Relaxed structures: Cu2O

A uniaxial stress strained Cu2O along [111]. Positive strain is tensile. The atoms and the rest of the lattice relaxed, so that the only stress is the imposed one.

Cu2O (Pn-3m), relaxed in N12 (VASP):
{"group": "Pn-3m", "origin": 2, "cell": {"a": 4.253}, "sites": [["Cu", "4c", 0, 0, 0.5], ["O", "2a", 0.25, 0.25, 0.25]]}

Cu2O (Pn-3m), relaxed in LDA+U (VASP):
{"group": "Pn-3m", "origin": 2, "cell": {"a": 4.149}, "sites": [["Cu", "4c", 0, 0, 0.5], ["O", "2a", 0.25, 0.25, 0.25]]}

Cu2O (Pn-3m), +0.75% uniaxial strain along [111], relaxed in r2SCAN (our DFT code):
{"group": "R-3m", "cell": {"a": 5.983, "c": 7.409}, "sites": [["Cu", "3a", 0, 0, 0], ["Cu", "9e", 0, 0.5, 0], ["O", "6c", 0, 0, 0.2483]]}

Cu2O (Pn-3m), +0.75% uniaxial strain along [111], relaxed in PBEsol (our DFT code):
{"group": "R-3m", "cell": {"a": 5.95, "c": 7.369}, "sites": [["Cu", "3a", 0, 0, 0], ["Cu", "9e", 0, 0.5, 0], ["O", "6c", 0, 0, 0.2483]]}

Cu2O (Pn-3m), +0.75% uniaxial strain along [111], relaxed in N12 (VASP):
{"group": "R-3m", "cell": {"a": 5.992, "c": 7.421}, "sites": [["Cu", "3a", 0, 0, 0], ["Cu", "9e", 0, 0.5, 0], ["O", "6c", 0, 0, 0.2482]]}

Cu2O (Pn-3m), +0.75% uniaxial strain along [111], relaxed in LDA+U (VASP):
{"group": "R-3m", "cell": {"a": 5.846, "c": 7.24}, "sites": [["Cu", "3a", 0, 0, 0], ["Cu", "9e", 0, 0.5, 0], ["O", "6c", 0, 0, 0.2482]]}

Cu2O (Pn-3m), +0.75% uniaxial strain along [111], relaxed in optB88-vdW (SIESTA):
{"group": "R-3m", "cell": {"a": 6.058, "c": 7.501}, "sites": [["Cu", "3a", 0, 0, 0], ["Cu", "9e", 0, 0.5, 0], ["O", "6c", 0, 0, 0.2482]]}

Cu2O (Pn-3m), +1.5% uniaxial strain along [111], relaxed in r2SCAN (our DFT code):
{"group": "R-3m", "cell": {"a": 5.961, "c": 7.464}, "sites": [["Cu", "3a", 0, 0, 0], ["Cu", "9e", 0, 0.5, 0], ["O", "6c", 0, 0, 0.2467]]}

Cu2O (Pn-3m), +1.5% uniaxial strain along [111], relaxed in PBEsol (our DFT code):
{"group": "R-3m", "cell": {"a": 5.928, "c": 7.423}, "sites": [["Cu", "3a", 0, 0, 0], ["Cu", "9e", 0, 0.5, 0], ["O", "6c", 0, 0, 0.2466]]}

Cu2O (Pn-3m), +1.5% uniaxial strain along [111], relaxed in N12 (VASP):
{"group": "R-3m", "cell": {"a": 5.971, "c": 7.476}, "sites": [["Cu", "3a", 0, 0, 0], ["Cu", "9e", 0, 0.5, 0], ["O", "6c", 0, 0, 0.2464]]}

Cu2O (Pn-3m), +1.5% uniaxial strain along [111], relaxed in LDA+U (VASP):
{"group": "R-3m", "cell": {"a": 5.823, "c": 7.294}, "sites": [["Cu", "3a", 0, 0, 0], ["Cu", "9e", 0, 0.5, 0], ["O", "6c", 0, 0, 0.2465]]}

Cu2O (Pn-3m), +1.5% uniaxial strain along [111], relaxed in optB88-vdW (SIESTA):
{"group": "R-3m", "cell": {"a": 6.037, "c": 7.557}, "sites": [["Cu", "3a", 0, 0, 0], ["Cu", "9e", 0, 0.5, 0], ["O", "6c", 0, 0, 0.2465]]}

Cu2O (Pn-3m), +2.25% uniaxial strain along [111], relaxed in r2SCAN (our DFT code):
{"group": "R-3m", "cell": {"a": 5.939, "c": 7.52}, "sites": [["Cu", "3a", 0, 0, 0], ["Cu", "9e", 0, 0.5, 0], ["O", "6c", 0, 0, 0.245]]}

Cu2O (Pn-3m), +2.25% uniaxial strain along [111], relaxed in PBEsol (our DFT code):
{"group": "R-3m", "cell": {"a": 5.905, "c": 7.478}, "sites": [["Cu", "3a", 0, 0, 0], ["Cu", "9e", 0, 0.5, 0], ["O", "6c", 0, 0, 0.2449]]}

Cu2O (Pn-3m), +2.25% uniaxial strain along [111], relaxed in N12 (VASP):
{"group": "R-3m", "cell": {"a": 5.949, "c": 7.531}, "sites": [["Cu", "3a", 0, 0, 0], ["Cu", "9e", 0, 0.5, 0], ["O", "6c", 0, 0, 0.2448]]}

Cu2O (Pn-3m), +2.25% uniaxial strain along [111], relaxed in LDA+U (VASP):
{"group": "R-3m", "cell": {"a": 5.801, "c": 7.348}, "sites": [["Cu", "3a", 0, 0, 0], ["Cu", "9e", 0, 0.5, 0], ["O", "6c", 0, 0, 0.2448]]}

Cu2O (Pn-3m), +2.25% uniaxial strain along [111], relaxed in optB88-vdW (SIESTA):
{"group": "R-3m", "cell": {"a": 6.014, "c": 7.613}, "sites": [["Cu", "3a", 0, 0, 0], ["Cu", "9e", 0, 0.5, 0], ["O", "6c", 0, 0, 0.2448]]}

Cu2O (Pn-3m), +2.25% uniaxial strain along [111], other dimensions held, relaxed in r2SCAN (our DFT code):
{"group": "R-3m", "cell": {"a": 6.005, "c": 7.52}, "sites": [["Cu", "3a", 0, 0, 0], ["Cu", "9e", 0, 0.5, 0], ["O", "6c", 0, 0, 0.2467]]}

Cu2O (Pn-3m), +2.25% uniaxial strain along [111], other dimensions held, relaxed in PBEsol (our DFT code):
{"group": "R-3m", "cell": {"a": 5.972, "c": 7.478}, "sites": [["Cu", "3a", 0, 0, 0], ["Cu", "9e", 0, 0.5, 0], ["O", "6c", 0, 0, 0.2467]]}

Cu2O (Pn-3m), +2.25% uniaxial strain along [111], other dimensions held, relaxed in N12 (VASP):
{"group": "R-3m", "cell": {"a": 6.014, "c": 7.531}, "sites": [["Cu", "3a", 0, 0, 0], ["Cu", "9e", 0, 0.5, 0], ["O", "6c", 0, 0, 0.2465]]}

Cu2O (Pn-3m), +2.25% uniaxial strain along [111], other dimensions held, relaxed in LDA+U (VASP):
{"group": "R-3m", "cell": {"a": 5.867, "c": 7.348}, "sites": [["Cu", "3a", 0, 0, 0], ["Cu", "9e", 0, 0.5, 0], ["O", "6c", 0, 0, 0.2466]]}

Cu2O (Pn-3m), +2.25% uniaxial strain along [111], other dimensions held, relaxed in optB88-vdW (SIESTA):
{"group": "R-3m", "cell": {"a": 6.079, "c": 7.613}, "sites": [["Cu", "3a", 0, 0, 0], ["Cu", "9e", 0, 0.5, 0], ["O", "6c", 0, 0, 0.2466]]}
